SnSi2HfO8 (Pmmm)

This crystal was built from Sn3GeO8 (P2/m; itself made from SnO2 by substitution) by replacing Ge by Hf, then replacing 66.7% of the Sn by Si in an ordered pattern.

Method
The geometry is from PBEsol (GPAW, 800 eV cutoff) under symmetry constraints. Single-point runs followed with the hybrid PBE0@PBE (GPAW) and revTPSS (VASP). Values from the machine-learned potential MACE-MPA-0 follow a separate relaxation.

Computing times, on virtual CPUs of a shared server
Method | k-points | One run
PBEsol (GPAW) | 9×4×4 | 3.9 min on 2 CPUs
revTPSS (VASP) | 9×4×4 | not given
PBE0@PBE (GPAW) | 5×2×2 | 3.8 min on 2 CPUs
MACE-MPA-0 | n/a | under 1 s on 1 CPU
One run is the wall time to compute the 12-atom cell from scratch, at fixed geometry with those k-points, plus any analysis of its bands, orbitals and charges, which differs between methods.

Structure
The crystal is orthorhombic (Pmmm). Its primitive cell in extended XYZ format, in Å:
12
Lattice="0 -2.9564 0 -6.485 0 -0.0525 0.0512 0 -6.3234" pbc="T T T"
O 0.014 0 -1.781
O -2.06 -1.478 -3.179
O -4.374 -1.478 -3.197
O 0.037 0 -4.543
O -3.203 0 -4.952
O -5.333 -1.478 -0.043
O -1.152 -1.478 -0.009
O -3.231 0 -1.424
Hf -3.242 -1.478 -0.026
Sn 0.026 -1.478 -3.162
Si 0 0 0
Si -3.217 0 -3.188

Hf has 6 O at 2.03 to 2.09 Å; Si has 6 O at 1.76 to 1.88 Å; Sn has 6 O at 2.02 to 2.09 Å.

Stability
At 0 K, MACE-MPA-0 finds a vibration that is very soft or unstable.

Properties
Property | Method and value
Band gap (eV) | PBEsol gives 1.92, PBE0@PBE gives 4.64, revTPSS gives 2.08
Formation energy (eV/atom) | PBEsol gives −2.536, MACE-MPA-0 gives −2.637
Volume per atom (Å³) | PBEsol gives 10.10, MACE-MPA-0 gives 10.24
Bulk modulus (GPa) | MACE-MPA-0 gives 227
Harmonic-mean electron mass (m_e) | PBEsol gives 0.460
Harmonic-mean hole mass (m_e) | PBEsol gives 1.50

In PBEsol the gap is direct; the valence edge is mainly O p; the conduction edge is mainly Hf d and Si s.